Relaxed structures: Sn5S2Se4Te4

In Sn5S2Se4Te4, every Sn atom was replaced by Ti, V, Mo or Re. Each began in the structure of Sn5S2Se4Te4, and the atoms and the lattice relaxed within its symmetry.

Sn5S2Se4Te4 (P3m1), relaxed in rev-vdW-DF2 (VASP):
{"group": "P3m1", "cell": {"a": 3.916, "c": 31.199}, "sites": [["S", "1a", 0, 0, 0.3419], ["S", "1c", "2/3", "1/3", 0.6436], ["Se", "1a", 0, 0, 0.1541], ["Se", "1a", 0, 0, 0.5467], ["Se", "1c", "2/3", "1/3", 0.0651], ["Se", "1c", "2/3", "1/3", 0.2559], ["Sn", "1b", "1/3", "2/3", 0.0143], ["Sn", "1b", "1/3", "2/3", 0.2052], ["Sn", "1b", "1/3", "2/3", 0.3876], ["Sn", "1b", "1/3", "2/3", 0.5974], ["Sn", "1b", "1/3", "2/3", 0.7955], ["Te", "1a", 0, 0, 0.7352], ["Te", "1a", 0, 0, 0.9523], ["Te", "1c", "2/3", "1/3", 0.4483], ["Te", "1c", "2/3", "1/3", 0.857]]}

Sn5S2Se4Te4 (P3m1), relaxed in r2SCAN+rVV10 (VASP):
{"group": "P3m1", "cell": {"a": 3.908, "c": 31.872}, "sites": [["S", "1a", 0, 0, 0.3447], ["S", "1c", "2/3", "1/3", 0.6398], ["Se", "1a", 0, 0, 0.1574], ["Se", "1a", 0, 0, 0.5473], ["Se", "1c", "2/3", "1/3", 0.0638], ["Se", "1c", "2/3", "1/3", 0.2548], ["Sn", "1b", "1/3", "2/3", 0.0149], ["Sn", "1b", "1/3", "2/3", 0.2063], ["Sn", "1b", "1/3", "2/3", 0.3888], ["Sn", "1b", "1/3", "2/3", 0.5958], ["Sn", "1b", "1/3", "2/3", 0.7943], ["Te", "1a", 0, 0, 0.7369], ["Te", "1a", 0, 0, 0.9573], ["Te", "1c", "2/3", "1/3", 0.4456], ["Te", "1c", "2/3", "1/3", 0.8522]]}

Re5S2Se4Te4 (P3m1), unstable to distortion according to a learned potential, relaxed in r2SCAN+rVV10 (VASP):
{"group": "P3m1", "cell": {"a": 3.275, "c": 34.569}, "sites": [["Re", "1b", "1/3", "2/3", 0.0177], ["Re", "1b", "1/3", "2/3", 0.2073], ["Re", "1b", "1/3", "2/3", 0.3853], ["Re", "1b", "1/3", "2/3", 0.5972], ["Re", "1b", "1/3", "2/3", 0.7926], ["S", "1a", 0, 0, 0.3448], ["S", "1c", "2/3", "1/3", 0.6397], ["Se", "1a", 0, 0, 0.158], ["Se", "1a", 0, 0, 0.5469], ["Se", "1c", "2/3", "1/3", 0.0644], ["Se", "1c", "2/3", "1/3", 0.2562], ["Te", "1a", 0, 0, 0.7366], ["Te", "1a", 0, 0, 0.9586], ["Te", "1c", "2/3", "1/3", 0.4457], ["Te", "1c", "2/3", "1/3", 0.849]]}

V5S2Se4Te4 (P3m1), held on the lattice of Sn5S2Se4Te4, spin-polarized, relaxed in rev-vdW-DF2 (VASP):
{"group": "P3m1", "cell": {"a": 3.916, "c": 31.202}, "sites": [["S", "1a", 0, 0, 0.4086], ["S", "1c", "2/3", "1/3", 0.6502], ["Se", "1a", 0, 0, 0.1189], ["Se", "1a", 0, 0, 0.5747], ["Se", "1c", "2/3", "1/3", 0.0278], ["Se", "1c", "2/3", "1/3", 0.2011], ["Te", "1a", 0, 0, 0.7442], ["Te", "1a", 0, 0, 0.9376], ["Te", "1c", "2/3", "1/3", 0.491], ["Te", "1c", "2/3", "1/3", 0.8445], ["V", "1b", "1/3", "2/3", 0.1611], ["V", "1b", "1/3", "2/3", 0.435], ["V", "1b", "1/3", "2/3", 0.6204], ["V", "1b", "1/3", "2/3", 0.7938], ["V", "1b", "1/3", "2/3", 0.9911]]}
